Relaxed structures: SrO2

In SrO2, one Sr atom in 12 was replaced by K, Y or La. All runs used one cell of 36 atoms, in which the atoms and the lattice relaxed.

SrO2 (Cmcm), relaxed in r2SCAN:
{"group": "Cmcm", "cell": {"a": 5.152, "b": 8.271, "c": 4.893}, "sites": [["O", "8g", 0.1452, 0.1333, 0.75], ["Sr", "4c", 0, 0.1603, 0.25]]}

SrO2 (Cmcm), relaxed in r2SCAN+D3(BJ):
{"group": "Cmcm", "cell": {"a": 5.039, "b": 8.351, "c": 4.882}, "sites": [["O", "8g", 0.1485, 0.1322, 0.25], ["Sr", "4c", 0, 0.1577, 0.75]]}

K substituting for Sr in SrO2 (Cmcm), 1 in 12, spin-polarized, relaxed in r2SCAN:
{"group": "Amm2", "cell": {"a": 9.838, "b": 15.619, "c": 8.248}, "sites": [["K", "2a", 0, 0, 0.4917], ["O", "4d", 0, 0.045, 0.8158], ["O", "4d", 0, 0.128, 0.2964], ["O", "4d", 0, 0.2227, 0.2907], ["O", "4e", 0.5, 0.0478, 0.8033], ["O", "4e", 0.5, 0.1188, 0.2989], ["O", "4e", 0.5, 0.2144, 0.3015], ["O", "8f", 0.2496, 0.1192, 0.0312], ["O", "8f", 0.2507, 0.2148, 0.034], ["O", "8f", 0.2572, 0.0472, 0.5346], ["Sr", "2b", 0.5, 0, 0.5047], ["Sr", "4c", 0.2528, 0, 0.8258], ["Sr", "4d", 0, 0.1687, 0.0057], ["Sr", "4e", 0.5, 0.1673, 0.0061], ["Sr", "8f", 0.2489, 0.1659, 0.329]]}

K substituting for Sr in SrO2 (Cmcm), 1 in 12, spin-polarized, relaxed in PBEsol:
{"group": "Amm2", "cell": {"a": 9.77, "b": 15.617, "c": 8.134}, "sites": [["K", "2a", 0, 0, 0.4959], ["O", "4d", 0, 0.0457, 0.818], ["O", "4d", 0, 0.127, 0.2952], ["O", "4d", 0, 0.2209, 0.2925], ["O", "4e", 0.5, 0.0472, 0.8038], ["O", "4e", 0.5, 0.1194, 0.2986], ["O", "4e", 0.5, 0.2142, 0.3009], ["O", "8f", 0.2505, 0.12, 0.0314], ["O", "8f", 0.2507, 0.2147, 0.0337], ["O", "8f", 0.2582, 0.0469, 0.5338], ["Sr", "2b", 0.5, 0, 0.503], ["Sr", "4c", 0.2497, 0, 0.8268], ["Sr", "4d", 0, 0.1677, 0.0025], ["Sr", "4e", 0.5, 0.1672, 0.0038], ["Sr", "8f", 0.2488, 0.1656, 0.3303]]}

K substituting for Sr in SrO2 (Cmcm), 1 in 12, spin-polarized, relaxed in r2SCAN+D3(BJ):
{"group": "Amm2", "cell": {"a": 9.814, "b": 15.309, "c": 8.316}, "sites": [["K", "2a", 0, 0, 0.4956], ["O", "4d", 0, 0.0459, 0.814], ["O", "4d", 0, 0.127, 0.2957], ["O", "4d", 0, 0.2236, 0.2897], ["O", "4e", 0.5, 0.0488, 0.8023], ["O", "4e", 0.5, 0.1177, 0.2977], ["O", "4e", 0.5, 0.2152, 0.3005], ["O", "8f", 0.2496, 0.1183, 0.0322], ["O", "8f", 0.2506, 0.2159, 0.0349], ["O", "8f", 0.2571, 0.0482, 0.5355], ["Sr", "2b", 0.5, 0, 0.5071], ["Sr", "4c", 0.2526, 0, 0.8236], ["Sr", "4d", 0, 0.169, 0.0079], ["Sr", "4e", 0.5, 0.1673, 0.0082], ["Sr", "8f", 0.249, 0.1658, 0.3268]]}

Y substituting for Sr in SrO2 (Cmcm), 1 in 12, spin-polarized, relaxed in r2SCAN:
{"group": "Amm2", "cell": {"a": 9.692, "b": 15.621, "c": 8.135}, "sites": [["O", "4d", 0, 0.0709, 0.7635], ["O", "4d", 0, 0.107, 0.3101], ["O", "4d", 0, 0.2029, 0.3143], ["O", "4e", 0.5, 0.0478, 0.7974], ["O", "4e", 0.5, 0.1184, 0.3051], ["O", "4e", 0.5, 0.2141, 0.3006], ["O", "8f", 0.2398, 0.0475, 0.5305], ["O", "8f", 0.2491, 0.1175, 0.0366], ["O", "8f", 0.2498, 0.2132, 0.0318], ["Sr", "2b", 0.5, 0, 0.5058], ["Sr", "4c", 0.2389, 0, 0.8295], ["Sr", "4d", 0, 0.1684, 0.0021], ["Sr", "4e", 0.5, 0.1649, 0.0031], ["Sr", "8f", 0.2496, 0.166, 0.3307], ["Y", "2a", 0, 0, 0.5245]]}

Y substituting for Sr in SrO2 (Cmcm), 1 in 12, spin-polarized, relaxed in PBEsol:
{"group": "Amm2", "cell": {"a": 9.623, "b": 15.614, "c": 8.032}, "sites": [["O", "4d", 0, 0.07, 0.7645], ["O", "4d", 0, 0.1081, 0.3126], ["O", "4d", 0, 0.2033, 0.3121], ["O", "4e", 0.5, 0.0475, 0.7981], ["O", "4e", 0.5, 0.1185, 0.3051], ["O", "4e", 0.5, 0.2135, 0.3006], ["O", "8f", 0.2402, 0.0472, 0.5306], ["O", "8f", 0.2488, 0.1181, 0.0365], ["O", "8f", 0.2499, 0.2131, 0.0313], ["Sr", "2b", 0.5, 0, 0.5051], ["Sr", "4c", 0.2386, 0, 0.831], ["Sr", "4d", 0, 0.1688, 0.9998], ["Sr", "4e", 0.5, 0.1651, 0.0017], ["Sr", "8f", 0.2497, 0.166, 0.3319], ["Y", "2a", 0, 0, 0.5234]]}

Y substituting for Sr in SrO2 (Cmcm), 1 in 12, spin-polarized, relaxed in r2SCAN+D3(BJ):
{"group": "Amm2", "cell": {"a": 9.668, "b": 15.374, "c": 8.179}, "sites": [["O", "4d", 0, 0.0721, 0.763], ["O", "4d", 0, 0.106, 0.3094], ["O", "4d", 0, 0.2034, 0.3138], ["O", "4e", 0.5, 0.0485, 0.7964], ["O", "4e", 0.5, 0.1179, 0.3044], ["O", "4e", 0.5, 0.215, 0.2995], ["O", "8f", 0.24, 0.0483, 0.5312], ["O", "8f", 0.2491, 0.1165, 0.0377], ["O", "8f", 0.2498, 0.2136, 0.0324], ["Sr", "2b", 0.5, 0, 0.5073], ["Sr", "4c", 0.239, 0, 0.8276], ["Sr", "4d", 0, 0.1682, 0.0042], ["Sr", "4e", 0.5, 0.1647, 0.0047], ["Sr", "8f", 0.2497, 0.1662, 0.329], ["Y", "2a", 0, 0, 0.5254]]}

La substituting for Sr in SrO2 (Cmcm), 1 in 12, spin-polarized, relaxed in r2SCAN:
{"group": "Amm2", "cell": {"a": 9.748, "b": 15.853, "c": 8.122}, "sites": [["La", "2a", 0, 0, 0.5137], ["O", "4d", 0, 0.0694, 0.7708], ["O", "4d", 0, 0.1188, 0.3136], ["O", "4d", 0, 0.2127, 0.304], ["O", "4e", 0.5, 0.0471, 0.798], ["O", "4e", 0.5, 0.1227, 0.3086], ["O", "4e", 0.5, 0.217, 0.2994], ["O", "8f", 0.2492, 0.0469, 0.5274], ["O", "8f", 0.2494, 0.1156, 0.0413], ["O", "8f", 0.2509, 0.2098, 0.0296], ["Sr", "2b", 0.5, 0, 0.5018], ["Sr", "4c", 0.2409, 0, 0.8303], ["Sr", "4d", 0, 0.1667, 0.0026], ["Sr", "4e", 0.5, 0.1631, 0.0038], ["Sr", "8f", 0.2509, 0.1697, 0.3324]]}

La substituting for Sr in SrO2 (Cmcm), 1 in 12, spin-polarized, relaxed in PBEsol:
{"group": "Amm2", "cell": {"a": 9.679, "b": 15.791, "c": 8.037}, "sites": [["La", "2a", 0, 0, 0.5131], ["O", "4d", 0, 0.0686, 0.7719], ["O", "4d", 0, 0.1187, 0.3149], ["O", "4d", 0, 0.2122, 0.3027], ["O", "4e", 0.5, 0.0469, 0.7988], ["O", "4e", 0.5, 0.1219, 0.3074], ["O", "4e", 0.5, 0.2159, 0.2999], ["O", "8f", 0.2489, 0.0468, 0.5282], ["O", "8f", 0.2491, 0.1167, 0.0402], ["O", "8f", 0.251, 0.2106, 0.0299], ["Sr", "2b", 0.5, 0, 0.5022], ["Sr", "4c", 0.2404, 0, 0.8318], ["Sr", "4d", 0, 0.1673, 0.0006], ["Sr", "4e", 0.5, 0.1636, 0.0025], ["Sr", "8f", 0.2509, 0.1692, 0.3327]]}

La substituting for Sr in SrO2 (Cmcm), 1 in 12, spin-polarized, relaxed in r2SCAN+D3(BJ):
{"group": "Amm2", "cell": {"a": 9.725, "b": 15.648, "c": 8.146}, "sites": [["La", "2a", 0, 0, 0.5136], ["O", "4d", 0, 0.0702, 0.7699], ["O", "4d", 0, 0.1192, 0.314], ["O", "4d", 0, 0.2142, 0.3028], ["O", "4e", 0.5, 0.0477, 0.7963], ["O", "4e", 0.5, 0.1232, 0.3092], ["O", "4e", 0.5, 0.2186, 0.2981], ["O", "8f", 0.2493, 0.0475, 0.5272], ["O", "8f", 0.2494, 0.114, 0.0434], ["O", "8f", 0.2509, 0.2092, 0.0298], ["Sr", "2b", 0.5, 0, 0.5017], ["Sr", "4c", 0.241, 0, 0.8282], ["Sr", "4d", 0, 0.1659, 0.0045], ["Sr", "4e", 0.5, 0.1624, 0.0053], ["Sr", "8f", 0.2509, 0.1705, 0.3317]]}
